Relaxed structures: As2Se3

Sheets with different numbers of (010) layers were taken from layered As2Se3, stacked as in the bulk. Each sheet stands free in vacuum, and its atoms and in-plane lattice relaxed.

A sheet of As2Se3 (P21/c), 1 layer, relaxed in r2SCAN+D3(BJ):
10
Lattice="4.4915 0.0214 0 -0.0567 11.921 0 0 0 16.2472" pbc="T T F"
Se 2.385 4.856 6.708
Se 2.361 9.997 6.708
As 3.933 3.148 7.442
As 3.892 11.72 7.442
Se 0.258 7.417 7.752
Se 2.533 1.467 8.495
As 1.675 5.749 8.806
As 1.659 9.098 8.806
Se 0.144 4.026 9.54
Se 0.111 10.805 9.54

A sheet of As2Se3 (P21/c), 2 layers, relaxed in r2SCAN+D3(BJ):
20
Lattice="4.4078 0.0104 0 -0.0899 12.0087 0 0 0 21.1024" pbc="T T F"
Se 2.3 10.126 6.515
Se 2.352 4.872 6.688
As 3.817 11.832 7.306
As 3.899 3.18 7.465
Se 0.262 7.471 7.592
Se 2.506 1.465 8.472
As 1.669 9.17 8.62
As 1.655 5.858 8.75
Se 0.099 10.842 9.371
Se 0.143 4.133 9.564
Se 4.175 7.886 11.539
Se 4.218 1.177 11.731
As 2.663 6.161 12.353
As 2.649 2.849 12.482
Se 1.812 10.554 12.63
Se 4.056 4.548 13.51
As 0.419 8.839 13.637
As 0.501 0.187 13.796
Se 1.965 7.148 14.415
Se 2.018 1.893 14.588

A sheet of As2Se3 (P21/c), 3 layers, relaxed in r2SCAN+D3(BJ):
30
Lattice="4.383 0.0071 0 -0.0995 12.0284 0 0 0 25.9575" pbc="T T F"
Se 2.263 10.152 6.431
Se 2.327 4.866 6.607
As 3.777 11.856 7.235
As 3.87 3.178 7.402
Se 0.244 7.481 7.497
Se 2.479 1.464 8.415
As 1.645 9.183 8.534
As 1.638 5.872 8.663
Se 0.077 10.855 9.296
Se 0.129 4.148 9.496
Se 4.14 7.867 11.405
Se 4.187 1.157 11.681
As 2.628 6.152 12.223
As 2.615 2.823 12.437
Se 1.779 10.554 12.529
Se 4.02 4.543 13.429
As 0.373 8.833 13.52
As 0.487 0.134 13.734
Se 1.946 7.168 14.276
Se 1.999 1.85 14.552
Se 2.271 10.166 16.462
Se 2.318 4.844 16.661
As 3.78 11.889 17.295
As 3.886 3.172 17.424
Se 0.238 7.475 17.542
Se 2.486 1.47 18.46
As 1.629 9.188 18.555
As 1.636 5.838 18.722
Se 0.086 10.877 19.351
Se 0.122 4.134 19.526

A sheet of As2Se3 (P21/c), 3 layers, relaxed in PBE+D3(BJ):
30
Lattice="4.1158 0.0067 0 -0.0947 12.153 0 0 0 25.9575" pbc="T T F"
Se 2.079 10.253 6.523
Se 2.158 4.892 6.721
As 3.62 11.978 7.368
As 3.715 3.172 7.577
Se 0.167 7.542 7.597
Se 2.262 1.456 8.605
As 1.633 9.244 8.674
As 1.609 5.95 8.81
Se 0.032 10.936 9.472
Se 0.085 4.194 9.707
Se 3.925 7.985 11.351
Se 3.958 1.191 11.664
As 2.394 6.228 12.185
As 2.361 2.894 12.428
Se 1.731 10.699 12.525
Se 3.836 4.626 13.432
As 0.256 8.968 13.529
As 0.384 0.149 13.773
Se 1.853 7.264 14.293
Se 1.914 1.906 14.606
Se 2.096 10.274 16.251
Se 2.138 4.863 16.485
As 3.62 12.03 17.148
As 3.738 3.171 17.283
Se 0.157 7.529 17.352
Se 2.272 1.468 18.36
As 1.61 9.245 18.381
As 1.609 5.898 18.59
Se 0.053 10.965 19.236
Se 0.068 4.173 19.434
